Trigonal HfZrTi2Mo8 from first principles

HfZrTi2Mo8 was derived from HfZrTi2W8 (P3m1; itself made from ZrTiCr4 by substitution) by replacing W by Mo.

We optimised the atoms and lattice with plane-wave PBE, keeping the symmetry. We then ran r2SCAN+rVV10 on the result. For comparison we relaxed it with the machine-learned potential PET-OMat-S.

Computing times, on virtual CPUs of a shared Intel Xeon (Granite Rapids) server
Method | k-points | One run
PBE | 7×7×4 | 90 s on 2 CPUs
r2SCAN+rVV10 | 7×7×4 | 4.1 min on 2 CPUs
PET-OMat-S | n/a | under 1 s on 1 CPU
One run is the wall time to compute the 12-atom cell from scratch, at fixed geometry with those k-points, plus any analysis of its bands, orbitals and charges, which differs between methods.

The density of states is a broadened average over interpolated bands, and can be 20% or more from the value at the Fermi level itself.

Method | Formation energy (eV/atom) | Volume per atom (Å³) | Bulk modulus (GPa) | Density of states within 0.4 eV of E_F (states/eV per atom)
PBE | −0.050 | 17.63 | n/a | 0.77
PET-OMat-S | −0.051 | 17.55 | 188 | n/a
r2SCAN+rVV10 | n/a | n/a | n/a | 0.68

It has no band gap in PBE, and the states at the Fermi level are mainly Mo d.

At 0 K, PET-OMat-S finds no imaginary vibration in a supercell of 48 atoms.

The crystal is trigonal (P3m1). Its primitive cell in POSCAR format:
HfZrTi2Mo8
1.0
-5.3554 0 0
2.6777 -4.6379 0
0 0 8.5175
Ti Zr Hf Mo
2 1 1 8
Direct
0.6667 0.3333 0.4429
0 0 0.5568
0 0 0.9378
0.6667 0.3333 0.0634
0.3333 0.6667 0.4996
0.3333 0.6667 0.9996
0.1632 0.8368 0.2558
0.1632 0.3265 0.2558
0.6735 0.8368 0.2558
0.5035 0.4965 0.7441
0.5035 0.007 0.7441
0.993 0.4965 0.7441